Relaxed structures from a DFT study of C on Al's site in AlAs (F-43m)

They can include metastable forms and reference structures, such as a clean host or a free molecule. Learned potentials proposed many of the starting structures, and made any amorphous part.

A periodic cell (Al26As27C, charge +1), relaxed in DD-RSH-CAM:
54
Lattice="-8.5181 0 8.5181 0 8.5181 8.5181 -8.5181 8.5181 0" pbc="T T T"
Al -2.798 2.8 0.033
Al -5.717 5.717 0.046
Al -2.801 0.039 2.802
Al -5.671 2.837 2.844
Al -0.034 2.801 2.799
Al -8.478 5.719 2.801
Al -2.84 5.671 2.843
Al -5.719 8.481 2.8
As -4.258 4.261 4.26
As -7.096 7.102 4.273
As -9.93 9.938 4.27
Al -5.72 0.049 5.72
Al -8.482 2.796 5.724
Al -2.841 2.839 5.674
Al -5.674 5.672 5.678
Al -0.04 5.716 5.715
Al -8.515 8.515 5.694
Al -2.8 8.488 5.719
As -7.104 4.274 7.101
As -9.944 7.093 7.09
As -4.268 7.105 7.095
As -12.76 9.939 7.106
As -7.09 9.948 7.092
As -9.938 12.766 7.1
Al -5.723 2.797 8.477
Al -8.519 5.692 8.52
Al -2.802 5.718 8.48
Al -11.34 8.515 8.523
Al -5.691 8.515 8.515
Al -8.518 11.342 8.519
C -8.511 17.021 8.518
As -15.812 9.75 9.744
As -9.75 15.815 9.747
As -9.935 4.27 9.934
As -12.762 7.103 9.943
As -7.09 7.095 9.944
As -9.945 9.949 9.947
As -4.268 9.938 9.929
As -12.773 12.78 9.922
As -7.099 12.762 9.941
Al -8.522 8.514 11.344
Al -11.362 11.365 11.363
Al -14.186 14.192 11.364
As -9.943 7.104 12.767
As -12.779 9.928 12.773
As -7.108 9.941 12.762
As -15.625 12.785 12.784
As -9.919 12.784 12.77
As -12.781 15.637 12.783
Al -14.19 11.363 14.193
Al -11.363 14.191 14.188
As -12.786 12.79 15.63
As -9.741 9.745 15.818
As -15.802 15.809 15.803

A periodic cell (Al26As27C, net moment 1 μB), relaxed in DD-RSH-CAM:
54
Lattice="-8.5181 0 8.5181 0 8.5181 8.5181 -8.5181 8.5181 0" pbc="T T T"
Al -2.78 2.789 0.035
Al -0.019 2.791 2.792
Al -5.68 2.855 2.838
Al -8.533 5.729 2.803
Al -11.319 8.511 2.808
Al -5.726 8.509 2.789
As -4.256 4.269 4.262
As -7.1 7.105 4.258
As -9.942 9.941 4.265
Al -8.482 2.789 5.738
Al -2.828 2.856 5.685
Al -5.672 5.69 5.678
Al -14.226 8.515 5.72
Al -8.515 8.524 5.684
Al -2.779 8.5 5.739
As -7.09 4.278 7.103
As -9.94 7.102 7.096
As -4.255 7.103 7.11
As -12.765 9.944 7.092
As -7.091 9.95 7.099
As -9.929 12.802 7.109
Al -5.723 2.79 8.497
Al -14.232 5.73 8.506
Al -8.513 5.693 8.521
C -17.025 8.524 8.523
Al -11.351 8.525 8.52
Al -5.678 8.524 8.524
Al -8.513 11.366 8.522
Al -11.314 14.247 8.54
As -15.803 9.782 9.747
As -9.792 15.809 9.791
As -9.932 4.278 9.944
As -12.774 7.104 9.936
As -7.086 7.099 9.95
As -9.937 9.951 9.944
As -12.784 12.767 9.927
As -7.099 12.804 9.937
As -4.259 9.941 9.951
Al -11.355 5.689 11.365
Al -8.51 8.525 11.357
Al -11.362 11.364 11.371
Al -14.183 14.185 11.37
As -9.924 7.104 12.782
As -12.769 9.92 12.785
As -7.085 9.942 12.778
As -15.626 12.769 12.77
As -9.918 12.764 12.795
As -12.773 15.626 12.783
Al -14.183 11.364 14.193
Al -17.016 14.246 14.241
Al -11.359 14.186 14.194
As -12.758 12.766 15.636
As -9.737 9.771 15.818
As -15.762 15.811 15.765

A periodic cell (Al26As27C, charge -1), relaxed in DD-RSH-CAM:
54
Lattice="-8.5181 0 8.5181 0 8.5181 8.5181 -8.5181 8.5181 0" pbc="T T T"
C -8.501 8.502 0.018
Al -5.682 2.862 2.835
As -4.255 4.277 4.267
As -7.104 7.111 4.252
As -9.942 9.952 4.26
Al -5.671 5.704 5.684
Al -8.516 8.532 5.679
Al -11.338 11.382 5.695
Al -8.504 2.785 5.754
As -7.085 4.28 7.104
As -9.937 7.108 7.099
As -4.244 7.11 7.121
As -12.773 9.954 7.092
As -7.092 9.955 7.103
As -9.922 12.823 7.114
Al -11.284 2.787 8.534
Al -8.511 5.691 8.523
Al -11.356 8.534 8.52
Al -5.669 8.533 8.53
Al -14.247 11.311 8.526
Al -8.511 11.38 8.526
Al -11.313 14.254 8.58
As -15.789 9.822 9.761
As -9.851 15.79 9.848
As -9.93 4.281 9.95
As -12.78 7.11 9.933
As -9.933 9.955 9.947
As -12.786 12.764 9.93
As -7.099 12.823 9.937
As -7.087 7.107 9.951
As -4.248 9.95 9.956
Al -14.255 8.539 11.296
Al -17.026 11.311 11.305
Al -8.567 14.257 11.321
Al -11.331 17.007 11.344
Al -11.353 5.7 11.367
Al -8.505 8.534 11.37
Al -11.363 11.365 11.38
Al -14.185 14.182 11.37
As -9.915 7.108 12.793
As -12.764 9.906 12.79
As -7.078 9.952 12.79
As -15.625 12.764 12.769
As -9.907 12.759 12.804
As -12.77 15.611 12.785
Al -14.174 11.365 14.191
Al -11.353 14.178 14.198
Al -16.974 14.255 14.244
Al -14.209 17.007 14.225
Al -11.277 8.526 14.277
As -12.748 12.76 15.644
As -15.701 15.79 15.709
As -9.743 9.802 15.817
Al -14.23 14.256 16.989

A periodic cell (Al26As27C, charge -3), relaxed in DD-RSH-CAM:
54
Lattice="-8.5181 0 8.5181 0 8.5181 8.5181 -8.5181 8.5181 0" pbc="T T T"
As -7.163 7.118 4.126
As -4.3 4.265 4.215
As -9.955 9.973 4.202
Al -5.878 5.589 5.577
Al -8.534 8.523 5.612
Al -2.86 2.847 5.653
Al -2.614 8.227 6.211
As -7.197 4.183 7.082
As -4.49 6.897 7.053
As -9.925 7.115 7.087
As -7.098 9.936 7.058
As -12.798 9.952 7.087
As -9.954 12.797 7.066
As -9.205 1.46 7.749
C -1.553 8.262 7.803
Al -14.133 5.765 8.388
Al -11.115 2.836 8.491
Al -3.025 5.54 8.481
Al -8.523 5.666 8.531
Al -11.367 8.533 8.518
Al -5.692 8.474 8.485
Al -8.527 11.367 8.479
Al -14.315 11.262 8.573
As -10.228 15.84 9.476
As -4.271 10.017 9.799
As -7.082 12.851 9.813
As -9.919 9.942 9.945
As -12.763 7.137 9.979
As -7.091 7.088 9.964
As -15.671 9.815 9.965
As -12.822 12.635 10.001
As -9.903 4.323 10.056
Al -8.605 14.396 11.013
Al -2.881 8.592 11.233
Al -5.71 11.386 11.26
Al -11.324 5.758 11.43
Al -8.512 8.506 11.39
Al -16.903 11.361 11.372
Al -14.17 14.159 11.385
Al -14.103 8.653 11.459
Al -11.332 11.292 11.476
As -7.052 9.936 12.747
As -9.837 12.842 12.661
As -12.704 15.636 12.716
As -9.88 7.12 12.883
As -15.546 12.776 12.874
As -12.51 9.797 13.065
Al -11.292 14.178 14.131
Al -8.618 11.196 14.212
Al -14.055 11.326 14.226
Al -14.187 16.95 14.207
Al -16.908 14.287 14.318
As -12.633 12.773 15.64
As -15.624 15.773 15.724

A periodic cell (Al26As27C, charge -2, net moment 1 μB), relaxed in DD-RSH-CAM:
54
Lattice="-8.5181 0 8.5181 0 8.5181 8.5181 -8.5181 8.5181 0" pbc="T T T"
Al -2.804 2.843 0.041
As -4.285 4.294 4.237
As -7.116 7.159 4.183
As -9.946 9.966 4.201
Al -2.877 2.821 5.646
Al -5.739 5.713 5.633
Al -8.537 8.532 5.639
Al -8.482 2.792 5.723
Al -2.377 8.259 6.202
As -7.076 4.272 7.108
As -9.936 7.112 7.092
As -4.321 7.052 7.123
As -12.82 9.944 7.091
As -7.106 9.951 7.073
As -9.976 12.777 7.054
C -0.948 7.956 7.73
Al -2.933 5.599 8.526
Al -8.525 5.672 8.521
Al -11.378 8.53 8.511
Al -5.71 8.509 8.511
Al -8.548 11.368 8.488
Al -14.267 11.293 8.598
As -10.001 15.768 9.6
As -15.72 9.82 9.849
As -12.821 7.155 9.938
As -9.943 9.948 9.945
As -4.317 9.98 9.916
As -7.122 12.842 9.862
As -9.929 4.292 9.995
As -7.093 7.085 9.959
As -12.776 12.682 9.993
Al -8.561 14.344 11.19
Al -2.828 8.541 11.252
Al -16.932 11.325 11.305
Al -5.73 11.416 11.328
Al -11.377 5.742 11.352
Al -8.524 8.51 11.365
Al -14.148 8.701 11.398
Al -14.167 14.16 11.375
Al -11.365 11.284 11.48
As -9.88 12.812 12.747
As -12.741 15.639 12.746
As -9.894 7.073 12.799
As -7.081 9.935 12.762
As -15.546 12.714 12.803
As -12.541 9.761 13.015
Al -14.068 11.287 14.186
Al -16.969 14.161 14.178
Al -11.341 14.191 14.174
Al -14.245 16.97 14.233
As -12.758 12.81 15.636
As -15.875 15.769 15.646
As -9.561 9.977 16.051
Al -14.274 14.337 16.94
